Relaxed structures: Sc4RhCo2Zn

The amount of Ir in Sc4RhCo2Zn was varied, by putting it in place of one Co atom in cells of 32 and 16 atoms. In each cell the atoms and the lattice relaxed.

Ir substituting for Co in Sc4RhCo2Zn (R-3m), 12.5% Ir, spin-polarized, relaxed in r2SCAN:
{"group": "R3m", "cell": {"a": 9.087, "c": 22.385}, "sites": [["Co", "3a", 0, 0, 0.2507], ["Co", "9b", 0.0007, 0.5003, 0.7506], ["Co", "9b", 0.1668, 0.3336, 0.5824], ["Ir", "3a", 0, 0, 0.751], ["Rh", "3a", 0, 0, 0], ["Rh", "9b", 0.0002, 0.5001, 0.9999], ["Sc", "3a", 0, 0, 0.1226], ["Sc", "3a", 0, 0, 0.3734], ["Sc", "3a", 0, 0, 0.6261], ["Sc", "3a", 0, 0, 0.8776], ["Sc", "9b", 0, 0.5, 0.6269], ["Sc", "9b", 0.0007, 0.5004, 0.8777], ["Sc", "9b", 0.0017, 0.5008, 0.1224], ["Sc", "9b", 0.1672, 0.3343, 0.7062], ["Zn", "3a", 0, 0, 0.5002], ["Zn", "9b", 0.1668, 0.3337, 0.8334]]}

Ir substituting for Co in Sc4RhCo2Zn (R-3m), 12.5% Ir, spin-polarized, relaxed in PBEsol:
{"group": "R3m", "cell": {"a": 8.935, "c": 22.042}, "sites": [["Co", "3a", 0, 0, 0.2493], ["Co", "9b", 0.1669, 0.3337, 0.5836], ["Co", "9b", 0.167, 0.3339, 0.0833], ["Ir", "3a", 0, 0, 0.7485], ["Rh", "3a", 0, 0, 0.4999], ["Rh", "9b", 0.1669, 0.3337, 0.8334], ["Sc", "3a", 0, 0, 0.1264], ["Sc", "3a", 0, 0, 0.3768], ["Sc", "3a", 0, 0, 0.6217], ["Sc", "3a", 0, 0, 0.8745], ["Sc", "9b", 0.0009, 0.5004, 0.8739], ["Sc", "9b", 0.0029, 0.5015, 0.1269], ["Sc", "9b", 0.1674, 0.3348, 0.956], ["Sc", "9b", 0.1689, 0.3378, 0.7102], ["Zn", "3a", 0, 0, 0.999], ["Zn", "9b", 0.1675, 0.335, 0.3339]]}

Ir substituting for Co in Sc4RhCo2Zn (R-3m), 25% Ir, spin-polarized, relaxed in r2SCAN:
16
Lattice="4.5468 0 0 -2.2734 -3.9377 0 -2.2734 1.3126 -14.9436" pbc="T T T"
Rh 0 -2.625 -14.929
Sc 0 0 -14.028
Co -2.273 -1.313 -13.072
Sc 0 -2.625 -12.191
Zn 0 0 -11.183
Sc -2.273 -1.313 -10.204
Co 0 -2.625 -9.361
Sc 0 0 -8.356
Rh -2.273 -1.313 -7.479
Sc 0 -2.625 -6.586
Co 0 0 -5.577
Sc 2.273 -1.313 -4.741
Zn 0 -2.625 -3.781
Sc 0 0 -2.764
Ir 2.273 -1.313 -1.88
Sc 0 -2.625 -0.889

Ir substituting for Co in Sc4RhCo2Zn (R-3m), 25% Ir, spin-polarized, relaxed in PBEsol:
16
Lattice="4.4798 0 0 -2.2399 -3.8796 0 -2.2399 1.2932 -14.7131" pbc="T T T"
Rh 0 -2.586 -14.697
Sc 0 0 -13.774
Co -2.24 -1.293 -12.865
Sc 0 -2.586 -11.986
Zn 0 0 -11.006
Sc -2.24 -1.293 -10.06
Co 0 -2.586 -9.197
Sc 0 0 -8.243
Rh -2.24 -1.293 -7.371
Sc 0 -2.586 -6.482
Co 0 0 -5.525
Sc 2.24 -1.293 -4.692
Zn 0 -2.586 -3.695
Sc 0 0 -2.751
Ir 2.24 -1.293 -1.865
Sc 0 -2.586 -0.85
